PbZnTe2 (Cm)

PbZnTe2 was built from PbCdS2 (Cm; itself made from CdS by substitution) by replacing S by Te, then replacing Cd by Zn.

How was it computed?
Structure relaxed by PBEsol in our DFT code. Also run on that structure: the hybrid HSE06@PBE (GPAW).

Computing times, on virtual CPUs of a shared Intel Xeon (Granite Rapids) server
Method | k-points | One run
PBEsol (our DFT code) | 6×6×2 | 3.4 min on 4 CPUs
r2SCAN (our DFT code) | 6×6×2 | 4.9 min on 4 CPUs
HSE06@PBE (GPAW) | 4×4×1 | not given
One run is the wall time to compute the 16-atom cell from scratch, at fixed geometry with those k-points, plus any analysis of its bands, orbitals and charges, which differs between methods.

A machine-learned potential finds that this structure, once disturbed, distorts and gains at least 23 meV per atom. The HSE06@PBE k-mesh misses a band edge, which was reached by a step of 0.13 eV along the PBEsol bands. Spin-orbit coupling is left out of the properties listed below, though the crystal holds Pb and Te. In PBEsol, the conduction edge lies off the points of symmetry and was only roughly located, which at times puts the electron mass 10% or more off.

Where are the atoms?
The crystal is monoclinic (Cm). Its primitive cell in POSCAR format:
PbZnTe2
1.0
6.9394 -2.2026 -0.2841
6.9394 2.2026 -0.2841
-3.0436 0 18.1095
Te Zn Pb
8 4 4
Direct
0.8084 0.8084 0.4533
0.3208 0.3208 0.7369
0.8012 0.8012 0.9441
0.5387 0.5387 0.0953
0.2878 0.2878 0.2461
0.0587 0.0587 0.3843
0.5438 0.5438 0.5938
0.0677 0.0677 0.8063
0.995 0.995 0.5128
0.5104 0.5104 0.7332
0.256 0.256 0.8633
0.2483 0.2483 0.3828
0.0226 0.0226 0.9763
0.512 0.512 0.2705
0.768 0.768 0.6242
0.7605 0.7605 0.1267

What is known of its stability?
At 0 K, the machine-learned potential MACE-MPA-0 finds a vibration that is very soft or unstable.

What does the calculation predict?
Property | PBEsol | HSE06@PBE
Band gap (eV) | 0.62 | 1.01
Formation energy (eV/atom) | −0.230 | n/a
Volume per atom (Å³) | 34.36 | n/a
Harmonic-mean electron mass (m_e) | 0.972 | n/a

In PBEsol the gap is indirect; the valence edge is mainly Te p; the conduction edge is mainly Pb p and Te p. The machine-learned potential MACE-MPA-0 disagrees on the volume per atom, giving 37.43 Å³.